Relaxed structures: Zr5Te4

In Zr5Te4, one Zr atom in 15 (12-fold site) was replaced by Co, Pd or Re. All runs used one cell of 27 atoms, in which the atoms and the lattice relaxed.

Co substituting for Zr (12-fold site) in Zr5Te4 (I4/m), 1 in 15, spin-polarized, relaxed in r2SCAN:
{"group": "I4/m", "cell": {"a": 10.783, "c": 11.621}, "sites": [["Co", "2b", 0, 0, 0.5], ["Te", "8h", 0.0549, 0.7112, 0.5], ["Te", "16i", 0.0569, 0.7212, 0.1685], ["Zr", "4e", 0, 0, 0.1673], ["Zr", "8h", 0.1296, 0.191, 0], ["Zr", "16i", 0.1249, 0.1867, 0.3403]]}

Co substituting for Zr (12-fold site) in Zr5Te4 (I4/m), 1 in 15, spin-polarized, relaxed in PBEsol:
27
Lattice="5.3245 5.3245 5.6733 -5.3244 5.3245 5.6732 -5.3244 -5.3244 5.6731" pbc="T T T"
Te -2.998 -0.59 3.748
Zr -0.002 -0.001 3.746
Te -0.591 2.994 3.748
Zr -2.028 1.387 5.67
Zr 1.386 2.024 5.67
Te -4.755 2.172 5.67
Te 2.171 4.752 5.67
Co 5.32 5.322 5.67
Zr -3.986 -3.343 7.451
Zr -6.667 3.341 7.451
Zr -3.344 3.983 7.451
Zr 3.34 6.664 7.451
Te -2.998 -0.589 7.592
Zr -0.002 -0.001 7.594
Te -0.59 2.994 7.592
Te -4.739 2.328 9.421
Te -2.331 5.911 9.421
Zr -8.669 -1.341 9.562
Zr -1.985 1.339 9.562
Zr 1.338 1.98 9.562
Zr -1.343 8.665 9.562
Te -7.499 0.57 11.343
Te -0.574 3.15 11.343
Zr -6.715 3.298 11.343
Zr -3.301 3.935 11.343
Te -4.738 2.328 13.265
Te -2.331 5.911 13.265

Co substituting for Zr (12-fold site) in Zr5Te4 (I4/m), 1 in 15, spin-polarized, relaxed in HSE06:
{"group": "I4/m", "cell": {"a": 10.726, "c": 11.516}, "sites": [["Co", "2b", 0, 0, 0.5], ["Te", "8h", 0.0536, 0.7114, 0.5], ["Te", "16i", 0.055, 0.7206, 0.1683], ["Zr", "4e", 0, 0, 0.1668], ["Zr", "8h", 0.1313, 0.1915, 0], ["Zr", "16i", 0.1272, 0.1882, 0.339]]}

Pd substituting for Zr (12-fold site) in Zr5Te4 (I4/m), 1 in 15, relaxed in r2SCAN:
{"group": "I4/m", "cell": {"a": 10.842, "c": 11.535}, "sites": [["Pd", "2a", 0, 0, 0], ["Te", "8h", 0.0563, 0.7033, 0], ["Te", "16i", 0.0578, 0.7235, 0.3299], ["Zr", "4e", 0, 0, 0.3281], ["Zr", "8h", 0.1278, 0.19, 0.5], ["Zr", "16i", 0.1248, 0.1877, 0.1553]]}

Pd substituting for Zr (12-fold site) in Zr5Te4 (I4/m), 1 in 15, relaxed in PBEsol:
{"group": "I4/m", "cell": {"a": 10.7, "c": 11.295}, "sites": [["Pd", "2a", 0, 0, 0], ["Te", "8h", 0.0543, 0.6999, 0], ["Te", "16i", 0.0552, 0.7203, 0.3298], ["Zr", "4e", 0, 0, 0.3279], ["Zr", "8h", 0.1294, 0.1895, 0.5], ["Zr", "16i", 0.127, 0.1881, 0.156]]}

Pd substituting for Zr (12-fold site) in Zr5Te4 (I4/m), 1 in 15, relaxed in HSE06:
{"group": "I4/m", "cell": {"a": 10.774, "c": 11.436}, "sites": [["Pd", "2a", 0, 0, 0], ["Te", "8h", 0.0547, 0.7042, 0], ["Te", "16i", 0.0558, 0.7226, 0.3303], ["Zr", "4e", 0, 0, 0.3296], ["Zr", "8h", 0.13, 0.1909, 0.5], ["Zr", "16i", 0.1268, 0.1887, 0.1568]]}

Re substituting for Zr (12-fold site) in Zr5Te4 (I4/m), 1 in 15, relaxed in r2SCAN:
{"group": "I4/m", "cell": {"a": 10.803, "c": 11.593}, "sites": [["Re", "2a", 0, 0, 0], ["Te", "8h", 0.0569, 0.7005, 0], ["Te", "16i", 0.06, 0.7233, 0.3301], ["Zr", "4e", 0, 0, 0.3277], ["Zr", "8h", 0.1272, 0.1901, 0.5], ["Zr", "16i", 0.1211, 0.1837, 0.1511]]}

Re substituting for Zr (12-fold site) in Zr5Te4 (I4/m), 1 in 15, relaxed in PBEsol:
{"group": "I4/m", "cell": {"a": 10.626, "c": 11.387}, "sites": [["Re", "2a", 0, 0, 0], ["Te", "8h", 0.0529, 0.7049, 0], ["Te", "16i", 0.0548, 0.7177, 0.3314], ["Zr", "4e", 0, 0, 0.3311], ["Zr", "8h", 0.1313, 0.1904, 0.5], ["Zr", "16i", 0.1255, 0.1848, 0.1572]]}

Re substituting for Zr (12-fold site) in Zr5Te4 (I4/m), 1 in 15, relaxed in HSE06:
{"group": "I4/m", "cell": {"a": 10.677, "c": 11.539}, "sites": [["Re", "2a", 0, 0, 0], ["Te", "8h", 0.052, 0.7142, 0], ["Te", "16i", 0.0545, 0.719, 0.3325], ["Zr", "4e", 0, 0, 0.3341], ["Zr", "8h", 0.1327, 0.192, 0.5], ["Zr", "16i", 0.1264, 0.1857, 0.1603]]}
